Relaxed structures: ZrSnS4

In a sheet of ZrSnS4, a fraction x of the S atoms was replaced by Se. Every composition used one cell of 12 atoms with 8 of these sites, and the atoms and the in-plane lattice relaxed.

A sheet of Zr2Sn2SeS7, relaxed in PBEsol (VASP):
12
Lattice="3.6437 6.4261 0 -7.2874 0 0 0 0 15.9712" pbc="T T F"
Se 0 4.323 6.37
S -3.644 4.278 6.518
S -5.443 0.983 6.561
S -1.845 0.983 6.561
Sn -5.474 3.187 7.92
Sn -1.814 3.187 7.92
Zr -3.644 6.408 8.017
Zr -3.644 0.067 8.159
S 0 2.179 9.419
S -3.644 2.248 9.459
S -1.826 5.358 9.462
S 1.826 5.358 9.462

A sheet of Zr2Sn2Se5S3, relaxed in PBEsol (VASP):
12
Lattice="3.706 6.5647 0 -7.3951 -0.0095 0 0 0 16.0513" pbc="T T F"
Se -1.847 1.099 6.366
Se -3.676 4.322 6.441
S -5.56 1.081 6.587
S 0.013 4.286 6.598
Zr -0.018 6.49 7.84
Zr -0.027 0.031 7.953
Sn -1.843 3.306 8.127
Sn 1.873 3.332 8.109
S 1.846 5.588 9.408
Se -3.697 2.096 9.608
Se -1.835 5.547 9.612
Se 0.031 2.163 9.659

A sheet of ZrSnSe3S, relaxed in PBEsol (VASP):
12
Lattice="3.7192 6.5831 0 -7.4384 0 0 0 0 16.0714" pbc="T T F"
Se -5.579 1.056 6.421
Se -3.714 4.374 6.435
Se -0.005 4.374 6.435
S -1.86 1.029 6.633
Zr -3.719 0 8.036
Zr 0 0 8.036
Sn -1.86 3.292 8.036
Sn 1.86 3.292 8.036
S -1.86 5.554 9.439
Se -3.714 2.209 9.636
Se -0.005 2.209 9.636
Se 1.86 5.527 9.65

A sheet of ZrSnSe4, relaxed in PBEsol (VASP):
12
Lattice="3.7463 6.6461 0 -7.4926 0 0 0 0 16.1114" pbc="T T F"
Se -5.619 1.054 6.462
Se -1.873 1.054 6.462
Se -3.746 4.431 6.473
Se 0 4.431 6.473
Zr -3.746 0 8.056
Zr 0 0 8.056
Sn -1.873 3.323 8.056
Sn 1.873 3.323 8.056
Se -3.746 2.215 9.638
Se 0 2.215 9.638
Se -1.873 5.592 9.649
Se 1.873 5.592 9.649
